Relaxed structures: TiWZn6

In TiWZn6, every Ti atom was replaced by Zr or Hf. Each began in the structure of TiWZn6, and the atoms and the lattice relaxed within its symmetry.

TiWZn6 (P4/mmm), relaxed in LDA (GPAW):
{"group": "P4/mmm", "cell": {"a": 3.762, "c": 7.598}, "sites": [["Ti", "1a", 0, 0, 0], ["W", "1b", 0, 0, 0.5], ["Zn", "1c", 0.5, 0.5, 0], ["Zn", "1d", 0.5, 0.5, 0.5], ["Zn", "4i", 0, 0.5, 0.2502]]}
